Relaxed structures: HfCoSi3

Films of HfCoSi3 were cut with (010) or (100) faces. Each has the bulk's composition, and bare surfaces. Indices refer to the conventional cell of the ordered crystal (Cmmm). The in-plane lattice was held at the bulk's, and all atoms relaxed.

HfCoSi3 (Cmmm), relaxed in PBEsol:
{"group": "Cmmm", "cell": {"a": 3.808, "b": 20.355, "c": 3.732}, "sites": [["Co", "4j", 0, 0.3865, 0.5], ["Hf", "4i", 0, 0.1717, 0], ["Si", "4i", 0, 0.4421, 0], ["Si", "4j", 0, 0.0584, 0.5], ["Si", "4j", 0, 0.2821, 0.5]]}

The (010) surface of HfCoSi3 (Cmmm), 10.2 Å film, relaxed in r2SCAN:
10
Lattice="3.7534 0 0 0 3.8187 0 0 0 20.82" pbc="T T F"
Si 0 1.909 6.431
Si 1.877 0 6.468
Co 1.877 1.909 7.603
Hf 0 0 8.888
Si 1.877 1.909 9.74
Si 1.877 0 11.08
Hf 0 1.909 11.932
Co 1.877 0 13.217
Si 0 0 14.389
Si 1.877 1.909 14.352

The (010) surface of HfCoSi3 (Cmmm), 10.2 Å film, relaxed in PBEsol:
10
Lattice="3.7322 0 0 0 3.808 0 0 0 20.82" pbc="T T F"
Si 0 1.904 6.426
Si 1.866 0 6.471
Co 1.866 1.904 7.612
Hf 0 0 8.883
Si 1.866 1.904 9.744
Si 1.866 0 11.076
Hf 0 1.904 11.937
Co 1.866 0 13.208
Si 1.866 1.904 14.35
Si 0 0 14.394

The (100) surface of HfCoSi3 (Cmmm), 7.6 Å film, relaxed in r2SCAN:
40
Lattice="20.3661 0 0 0 3.7534 0 0 0 18.712" pbc="T T F"
Si 1.227 0 6.311
Si 19.139 0 6.311
Co 2.455 1.877 6.444
Si 4.738 1.877 6.354
Si 15.628 1.877 6.354
Co 17.911 1.877 6.444
Si 8.952 1.877 6.566
Si 11.415 1.877 6.566
Hf 6.836 0 6.768
Hf 13.531 0 6.768
Hf 3.561 0 8.205
Hf 16.805 0 8.205
Si 1.167 1.877 8.19
Si 19.199 1.877 8.19
Si 9.025 0 8.417
Si 11.341 0 8.417
Si 5.784 1.877 8.45
Si 14.582 1.877 8.45
Co 7.908 1.877 8.654
Co 12.458 1.877 8.654
Co 2.275 1.877 10.058
Co 18.091 1.877 10.058
Si 1.158 0 10.295
Si 19.208 0 10.295
Si 4.399 1.877 10.262
Si 15.967 1.877 10.262
Hf 6.622 0 10.507
Hf 13.744 0 10.507
Si 9.016 1.877 10.522
Si 11.35 1.877 10.522
Hf 3.347 0 11.944
Hf 17.019 0 11.944
Si 1.232 1.877 12.146
Si 19.135 1.877 12.146
Co 7.728 1.877 12.268
Co 12.638 1.877 12.268
Si 8.956 0 12.401
Si 11.41 0 12.401
Si 5.445 1.877 12.358
Si 14.921 1.877 12.358

The (100) surface of HfCoSi3 (Cmmm), 7.6 Å film, relaxed in PBEsol:
40
Lattice="20.3554 0 0 0 3.7322 0 0 0 18.712" pbc="T T F"
Si 1.227 0 6.347
Si 19.129 0 6.347
Si 4.739 1.866 6.347
Si 15.617 1.866 6.347
Co 2.466 1.866 6.468
Co 17.889 1.866 6.468
Si 8.947 1.866 6.569
Si 11.408 1.866 6.569
Hf 6.83 0 6.781
Hf 13.525 0 6.781
Hf 3.564 0 8.215
Hf 16.791 0 8.215
Si 1.167 1.866 8.212
Si 19.189 1.866 8.212
Si 9.022 0 8.432
Si 11.333 0 8.432
Si 5.771 1.866 8.445
Si 14.585 1.866 8.445
Co 7.894 1.866 8.641
Co 12.461 1.866 8.641
Co 2.284 1.866 10.071
Co 18.072 1.866 10.071
Si 1.155 0 10.28
Si 19.2 0 10.28
Si 4.407 1.866 10.267
Si 15.948 1.866 10.267
Hf 6.613 0 10.497
Hf 13.742 0 10.497
Si 9.011 1.866 10.5
Si 11.344 1.866 10.5
Hf 3.347 0 11.931
Hf 17.008 0 11.931
Si 1.231 1.866 12.143
Si 19.125 1.866 12.143
Co 7.712 1.866 12.244
Co 12.644 1.866 12.244
Si 8.951 0 12.365
Si 11.404 0 12.365
Si 5.439 1.866 12.365
Si 14.916 1.866 12.365
